Relaxed structures: Y4AuAg3

One point defect at a time was put into Y4AuAg3: Y interstitial; Ag interstitial; Au interstitial. The perfect cell has 32 atoms. Its lattice was held, and the atoms relaxed.

Y4AuAg3 (P4/mmm), relaxed in r2SCAN:
{"group": "P4/mmm", "cell": {"a": 3.619, "c": 14.423}, "sites": [["Ag", "1c", 0.5, 0.5, 0], ["Ag", "2h", 0.5, 0.5, 0.2505], ["Au", "1d", 0.5, 0.5, 0.5], ["Y", "2g", 0, 0, 0.126], ["Y", "2g", 0, 0, 0.3785]]}

Y4AuAg3 (P4/mmm), relaxed in PBEsol:
{"group": "P4/mmm", "cell": {"a": 3.581, "c": 14.244}, "sites": [["Ag", "1c", 0.5, 0.5, 0], ["Ag", "2h", 0.5, 0.5, 0.2504], ["Au", "1d", 0.5, 0.5, 0.5], ["Y", "2g", 0, 0, 0.1259], ["Y", "2g", 0, 0, 0.3781]]}

A neutral Y interstitial in Y4AuAg3 (P4/mmm), 32-atom cell, relaxed in r2SCAN:
33
Lattice="0 7.2383 0 -7.2383 0 0 3.6192 3.6192 14.4231" pbc="T T T"
Ag -5.427 5.205 0.039
Ag -1.57 1.815 0.052
Ag -5.809 2.216 0.309
Y -3.582 3.56 1.774
Y 0.092 7.225 1.772
Y -0.184 3.826 1.862
Y -3.473 7.107 2.177
Ag -5.486 1.921 3.406
Ag -1.683 1.828 3.613
Ag -5.414 5.29 3.631
Ag -1.741 5.376 3.829
Y 0.127 3.5 5.391
Y -3.582 3.561 5.428
Y -3.633 7.256 5.385
Y 0.087 7.252 5.377
Au -1.685 5.422 6.865
Au -5.393 5.46 7.058
Au -1.863 8.932 7.105
Au -5.24 8.838 7.306
Y -0.047 3.621 8.51
Y -3.351 6.901 8.794
Y -3.615 3.505 8.908
Y 0.08 7.199 8.905
Ag 2.313 8.521 10.428
Ag -1.941 8.898 10.634
Ag 1.914 5.529 10.675
Ag -1.569 5.179 10.894
Y 0.528 3.055 11.389
Y -3.565 3.545 12.545
Y -3.551 7.162 12.558
Y 0.066 7.183 12.555
Y -0.437 4.07 13.748
Ag 1.678 9.19 14.239

A neutral Y interstitial in Y4AuAg3 (P4/mmm), 32-atom cell, relaxed in PBEsol:
33
Lattice="0 7.1625 0 -7.1625 0 0 3.5812 3.5812 14.2441" pbc="T T T"
Ag -5.36 5.163 0.038
Ag -1.547 1.796 0.065
Ag -5.737 2.198 0.332
Y -3.531 3.547 1.748
Y 0.088 7.152 1.748
Y -0.181 3.809 1.848
Y -3.46 7.064 2.114
Ag -5.435 1.937 3.36
Ag -1.666 1.821 3.55
Ag -5.342 5.227 3.598
Ag -1.745 5.33 3.776
Y 0.115 3.461 5.345
Y -3.591 7.184 5.281
Y 0.091 7.196 5.294
Y -3.547 3.522 5.377
Au -1.64 5.376 6.78
Au -5.357 5.414 6.948
Au -1.861 8.812 7.039
Au -5.165 8.716 7.223
Y -0.026 3.555 8.418
Y -3.328 6.787 8.679
Y -3.572 3.461 8.81
Y 0.068 7.106 8.805
Ag 2.294 8.416 10.286
Ag -1.93 8.785 10.486
Ag 1.87 5.461 10.565
Ag -1.544 5.131 10.749
Y 0.519 2.996 11.255
Y -3.526 3.507 12.388
Y -3.51 7.083 12.41
Y 0.067 7.115 12.413
Y -0.43 4.045 13.54
Ag 1.668 9.103 14.067

A neutral Ag interstitial in Y4AuAg3 (P4/mmm), 32-atom cell, relaxed in r2SCAN:
33
Lattice="0 7.2383 0 -7.2383 0 0 3.6192 3.6192 14.4231" pbc="T T T"
Ag -5.536 1.772 0.034
Ag -1.779 5.248 0.017
Ag -1.5 1.997 0.325
Y -3.469 7.274 1.649
Y 0.147 7.158 1.838
Y -3.572 3.622 1.86
Y 0.168 3.71 1.877
Ag -5.377 1.797 3.545
Ag -1.581 1.894 3.469
Ag -1.785 5.37 3.565
Ag -5.163 5.467 3.627
Y 0.084 7.214 5.258
Y -3.442 7.329 5.254
Y -3.441 3.516 5.377
Y 0.174 3.667 5.504
Au -5.105 5.62 6.729
Au -1.583 8.845 6.988
Au -1.923 5.376 7.128
Au 1.763 8.904 7.157
Y 0.253 6.744 8.617
Y -4.039 3.812 8.698
Y -0.286 3.286 8.946
Y -3.441 7.371 8.854
Ag -0.937 8.013 10.742
Ag -1.913 5.313 10.756
Ag 1.804 5.387 10.811
Ag 1.778 8.866 10.751
Ag -2.719 9.793 10.752
Y -0.183 3.352 12.485
Y -3.474 7.304 12.545
Y -3.944 3.761 12.853
Y 0.219 6.821 12.893
Ag -1.723 8.973 14.413

A neutral Ag interstitial in Y4AuAg3 (P4/mmm), 32-atom cell, relaxed in PBEsol:
33
Lattice="0 7.1625 0 -7.1625 0 0 3.5812 3.5812 14.2441" pbc="T T T"
Ag -5.482 1.746 0.043
Ag -1.785 5.193 0.017
Ag -1.479 1.982 0.336
Y -3.434 7.2 1.628
Y -3.544 3.574 1.834
Y 0.139 7.072 1.817
Y 0.173 3.697 1.85
Ag -1.542 1.889 3.419
Ag -5.347 1.781 3.494
Ag -1.793 5.302 3.527
Ag -5.086 5.411 3.589
Y 0.073 7.12 5.18
Y -3.404 7.278 5.18
Y -3.408 3.464 5.307
Y 0.168 3.625 5.441
Au -5.043 5.565 6.638
Au -1.545 8.74 6.926
Au -1.915 5.34 7.011
Au 1.72 8.789 7.066
Y 0.249 6.65 8.518
Y -3.993 3.757 8.573
Y -0.271 3.258 8.849
Y -3.41 7.291 8.756
Ag -1.929 5.258 10.62
Ag -0.928 7.927 10.607
Ag 1.759 8.756 10.614
Ag -2.699 9.695 10.623
Ag 1.847 5.363 10.678
Y -0.171 3.333 12.312
Y -3.433 7.234 12.399
Y -3.907 3.717 12.71
Y 0.217 6.739 12.733
Ag -1.678 8.897 14.227

A neutral Au interstitial in Y4AuAg3 (P4/mmm), 32-atom cell, relaxed in r2SCAN:
33
Lattice="0 7.2383 0 -7.2383 0 0 3.6192 3.6192 14.4231" pbc="T T T"
Ag -4.939 1.81 0.01
Ag -1.761 5.429 0.016
Y -3.544 3.642 1.822
Y 0.092 3.612 1.798
Y -3.544 7.217 1.822
Y 0.092 7.247 1.798
Ag -1.749 1.81 3.497
Ag -1.714 5.429 3.461
Ag -5.551 1.81 3.643
Ag -5.532 5.429 3.647
Y -3.731 3.601 5.354
Y -0.152 3.629 5.376
Y -0.152 7.23 5.376
Y -3.731 7.258 5.354
Au 1.661 1.81 6.964
Au 1.692 5.429 7.008
Au -2.416 5.429 7.214
Au -2.196 9.048 7.239
Y -0.451 3.779 8.659
Y -0.451 7.079 8.659
Y -4.027 3.594 8.988
Y -4.027 7.265 8.988
Au 0.86 9.048 9.947
Ag -2.039 5.429 10.666
Ag -1.902 9.048 10.717
Ag 2.155 5.429 11.116
Ag 2.702 9.048 11.644
Y 0.194 3.604 12.396
Y 0.194 7.255 12.396
Y -3.246 3.786 12.903
Y -3.246 7.073 12.903
Ag 1.757 5.429 14.399
Ag -1.469 9.048 14.379

A neutral Au interstitial in Y4AuAg3 (P4/mmm), 32-atom cell, relaxed in PBEsol:
33
Lattice="0 7.1625 0 -7.1625 0 0 3.5812 3.5812 14.2441" pbc="T T T"
Ag -4.868 1.791 0.007
Ag -1.763 5.372 0.029
Y -3.507 3.601 1.814
Y 0.105 3.577 1.759
Y -3.507 7.144 1.814
Y 0.105 7.168 1.759
Ag -1.689 1.791 3.43
Ag -1.67 5.372 3.401
Ag -5.532 1.791 3.619
Ag -5.497 5.372 3.617
Y -3.688 3.555 5.27
Y -0.164 3.592 5.319
Y -3.688 7.19 5.27
Y -0.164 7.152 5.319
Au 1.646 1.791 6.877
Au 1.694 5.372 6.906
Au -2.404 5.372 7.114
Au -2.191 8.954 7.17
Y -0.449 3.756 8.55
Y -0.449 6.989 8.55
Y -3.987 3.554 8.891
Y -3.987 7.191 8.891
Au 0.85 8.954 9.802
Ag -2.025 5.372 10.536
Ag -1.886 8.954 10.567
Ag 2.132 5.372 10.989
Ag 2.662 8.954 11.516
Y 0.189 3.562 12.236
Y 0.189 7.183 12.236
Y -3.206 3.748 12.75
Y -3.206 6.997 12.75
Ag 1.735 5.372 14.226
Ag -1.423 8.954 14.194
